Relaxed structures: Au4Ag7Sb

One point defect at a time was put into Au4Ag7Sb: Ag vacancy (site 1 of 4); Ag vacancy (site 2 of 4); Ag vacancy (site 3 of 4). The perfect cell has 36 atoms. Its lattice was held, and the atoms relaxed.

Au4Ag7Sb (C2/m), relaxed in r2SCAN+D3(BJ)-ATM:
{"group": "C2/m", "cell": {"a": 9.261, "b": 4.152, "c": 11.811, "beta": 109.61}, "sites": [["Ag", "2a", 0, 0, 0], ["Ag", "4i", 0.0002, 0, 0.7577], ["Ag", "4i", 0.1645, 0.5, 0.1623], ["Ag", "4i", 0.1684, 0.5, 0.4095], ["Au", "4i", 0.1672, 0.5, 0.9191], ["Au", "4i", 0.1683, 0.5, 0.6752], ["Sb", "2c", 0, 0, 0.5]]}

A neutral Ag vacancy (site 1 of 4) in Au4Ag7Sb (C2/m), 36-atom cell, relaxed in r2SCAN:
{"group": "C2/m", "cell": {"a": 9.292, "b": 12.499, "c": 11.874, "beta": 109.63}, "sites": [["Ag", "4g", 0, 0.3334, 0], ["Ag", "4i", 0.0054, 0, 0.7663], ["Ag", "4i", 0.1633, 0.5, 0.1633], ["Ag", "4i", 0.1669, 0.5, 0.4104], ["Ag", "8j", 0.0031, 0.3331, 0.7596], ["Ag", "8j", 0.1567, 0.162, 0.1552], ["Ag", "8j", 0.1662, 0.1651, 0.4047], ["Au", "4i", 0.1719, 0.5, 0.6804], ["Au", "4i", 0.1736, 0.5, 0.9232], ["Au", "8j", 0.1704, 0.1674, 0.9184], ["Au", "8j", 0.1706, 0.1668, 0.6755], ["Sb", "2c", 0, 0, 0.5], ["Sb", "4h", 0, 0.3323, 0.5]]}

A neutral Ag vacancy (site 1 of 4) in Au4Ag7Sb (C2/m), 36-atom cell, relaxed in PBEsol:
{"group": "C2/m", "cell": {"a": 9.203, "b": 12.362, "c": 11.668, "beta": 109.49}, "sites": [["Ag", "4g", 0, 0.3334, 0], ["Ag", "4i", 0.0065, 0, 0.7645], ["Ag", "4i", 0.1621, 0.5, 0.1632], ["Ag", "4i", 0.1672, 0.5, 0.4115], ["Ag", "8j", 0.0047, 0.3332, 0.7585], ["Ag", "8j", 0.1562, 0.1623, 0.1563], ["Ag", "8j", 0.1662, 0.1655, 0.4067], ["Au", "4i", 0.1725, 0.5, 0.678], ["Au", "4i", 0.1742, 0.5, 0.9224], ["Au", "8j", 0.1708, 0.1672, 0.9184], ["Au", "8j", 0.1715, 0.1668, 0.6745], ["Sb", "2c", 0, 0, 0.5], ["Sb", "4h", 0, 0.3325, 0.5]]}

A neutral Ag vacancy (site 2 of 4) in Au4Ag7Sb (C2/m), 36-atom cell, relaxed in r2SCAN:
35
Lattice="4.6457 6.2497 -0.0462 -4.6457 6.2497 0.0462 -3.8776 0 11.223" pbc="T T T"
Ag 0.016 4.167 0.018
Ag 0.016 8.333 0.018
Ag -4.663 6.25 0.109
Au -1.87 6.25 0.935
Au -1.841 2.066 0.953
Au -1.841 10.433 0.953
Ag 0.901 2.067 1.812
Ag 0.968 6.25 1.829
Ag 0.901 10.432 1.812
Ag -0.928 4.165 2.715
Ag -0.928 8.335 2.715
Au 1.831 4.164 3.596
Au -2.822 6.25 3.639
Au 1.831 8.336 3.596
Ag -4.689 4.23 4.57
Ag -0.027 6.25 4.586
Ag -4.689 8.269 4.57
Sb 2.713 6.25 5.432
Sb -1.95 4.155 5.595
Sb -1.95 8.345 5.595
Ag 0.784 4.169 6.603
Ag -3.874 6.25 6.636
Ag 0.784 8.33 6.603
Au -5.709 4.165 7.622
Au -1.073 6.25 7.573
Au -5.709 8.335 7.622
Ag 1.707 6.25 8.426
Ag -2.946 4.164 8.516
Ag -2.946 8.335 8.516
Ag -4.781 2.076 9.442
Ag -4.778 6.25 9.424
Ag -4.781 10.423 9.442
Au -2.001 6.25 10.321
Au -6.663 4.188 10.351
Au -6.663 8.312 10.351

A neutral Ag vacancy (site 2 of 4) in Au4Ag7Sb (C2/m), 36-atom cell, relaxed in PBEsol:
35
Lattice="4.6012 6.181 -0.0339 -4.6012 6.181 0.0339 -3.8125 0 11.028" pbc="T T T"
Ag 0.015 4.12 0.016
Ag 0.015 8.242 0.016
Ag -4.617 6.181 0.092
Au -1.832 2.042 0.935
Au -1.857 6.181 0.918
Au -1.832 10.32 0.935
Ag 0.883 2.047 1.79
Ag 0.942 6.181 1.801
Ag 0.883 10.315 1.79
Ag -0.933 4.121 2.68
Ag -0.933 8.241 2.68
Au 1.807 4.119 3.556
Au -2.813 6.181 3.592
Au 1.807 8.243 3.556
Ag -4.639 4.169 4.509
Ag -0.017 6.181 4.52
Ag -4.639 8.193 4.509
Sb 2.708 6.181 5.366
Sb -1.913 4.112 5.497
Sb -1.913 8.25 5.497
Ag 0.8 4.123 6.48
Ag -3.81 6.181 6.504
Ag 0.8 8.239 6.48
Au -1.028 6.181 7.427
Au -5.622 4.121 7.464
Au -5.622 8.241 7.464
Ag -7.474 6.181 8.35
Ag -2.878 4.117 8.353
Ag -2.878 8.245 8.353
Ag -4.702 2.055 9.268
Ag -4.697 6.181 9.252
Ag -4.702 10.307 9.268
Au -1.949 6.181 10.137
Au -6.564 4.139 10.164
Au -6.564 8.223 10.164

A neutral Ag vacancy (site 3 of 4) in Au4Ag7Sb (C2/m), 36-atom cell, relaxed in r2SCAN:
35
Lattice="4.6457 6.2497 -0.0462 -4.6457 6.2497 0.0462 -3.8776 0 11.223" pbc="T T T"
Ag 4.631 6.25 -0.041
Au 2.781 4.167 0.88
Au -1.863 6.25 0.915
Au 2.781 8.332 0.88
Ag 0.903 2.078 1.813
Ag 0.919 6.25 1.799
Ag 0.903 10.422 1.813
Ag -0.924 4.183 2.72
Ag -0.924 8.316 2.72
Ag -5.578 6.25 2.799
Au -2.808 2.1 3.662
Au -2.82 6.25 3.673
Au -2.808 10.4 3.662
Ag -0.06 2.115 4.624
Ag 0.097 6.25 4.606
Ag -0.06 10.385 4.624
Sb -1.984 4.275 5.616
Sb -1.984 8.224 5.616
Sb -6.453 6.25 5.777
Ag 0.791 4.154 6.578
Ag 0.791 8.346 6.578
Au -1.08 6.25 7.55
Au -5.704 4.167 7.601
Au -5.704 8.332 7.601
Ag -2.965 4.203 8.462
Ag 1.694 6.25 8.47
Ag -2.965 8.297 8.462
Ag -4.796 2.093 9.4
Ag -4.788 6.25 9.375
Ag -4.796 10.406 9.4
Au -2.022 2.086 10.293
Au -2.022 6.25 10.277
Au -2.022 10.414 10.293
Ag -3.88 4.169 11.202
Ag -3.88 8.33 11.202

A neutral Ag vacancy (site 3 of 4) in Au4Ag7Sb (C2/m), 36-atom cell, relaxed in PBEsol:
35
Lattice="4.6012 6.181 -0.0339 -4.6012 6.181 0.0339 -3.8125 0 11.028" pbc="T T T"
Ag 4.593 6.181 -0.031
Au 2.749 4.119 0.878
Au -1.849 6.181 0.891
Au 2.749 8.242 0.878
Ag 0.889 2.063 1.786
Ag 0.899 6.181 1.781
Ag 0.889 10.299 1.786
Ag -0.931 4.139 2.687
Ag -5.533 6.181 2.738
Ag -0.931 8.223 2.687
Au -2.784 2.068 3.617
Au -2.807 6.181 3.609
Au -2.784 10.294 3.617
Ag -0.05 2.1 4.547
Ag 0.074 6.181 4.543
Ag -0.05 10.262 4.547
Sb -1.969 4.228 5.532
Sb -1.969 8.134 5.532
Sb -6.373 6.181 5.63
Ag 0.806 4.119 6.463
Ag 0.806 8.243 6.463
Au -5.611 4.116 7.439
Au -1.029 6.181 7.422
Au -5.611 8.246 7.439
Ag -2.896 4.152 8.313
Ag -2.896 8.21 8.313
Ag -7.475 6.181 8.382
Ag -4.71 2.068 9.234
Ag -4.702 6.181 9.194
Ag -4.71 10.294 9.234
Au -1.964 2.062 10.111
Au -6.565 4.119 10.145
Au -1.968 6.181 10.109
Ag -3.814 4.125 11.011
Ag -3.814 8.237 11.011

A neutral Ag vacancy (site 3 of 4) in Au4Ag7Sb (C2/m), 36-atom cell, relaxed in r2SCAN+D3(BJ)-ATM:
35
Lattice="4.6301 6.2274 -0.0435 -4.6301 6.2274 0.0435 -3.8585 0 11.1633" pbc="T T T"
Ag 4.617 6.227 -0.039
Au 2.771 4.151 0.879
Au -1.858 6.227 0.91
Au 2.771 8.304 0.879
Ag 0.898 2.072 1.805
Ag 0.913 6.227 1.794
Ag 0.898 10.383 1.805
Ag -0.923 4.168 2.711
Ag -0.923 8.287 2.711
Ag -5.563 6.227 2.782
Au -2.799 2.092 3.649
Au -2.799 10.363 3.649
Au -2.814 6.227 3.659
Ag -0.056 2.106 4.604
Ag 0.092 6.227 4.586
Ag -0.056 10.349 4.604
Sb -1.979 4.261 5.59
Sb -1.979 8.193 5.59
Sb -6.423 6.227 5.737
Ag 0.795 4.143 6.542
Ag 0.795 8.312 6.542
Au -5.673 4.154 7.55
Au -1.072 6.227 7.507
Au -5.673 8.301 7.55
Ag -2.947 4.188 8.412
Ag 1.696 6.227 8.422
Ag -2.947 8.267 8.412
Ag -4.771 2.085 9.348
Ag -4.763 6.227 9.317
Ag -4.771 10.369 9.348
Au -2.008 2.078 10.235
Au -2.008 6.227 10.225
Au -2.008 10.376 10.235
Ag -3.861 4.155 11.143
Ag -3.861 8.3 11.143
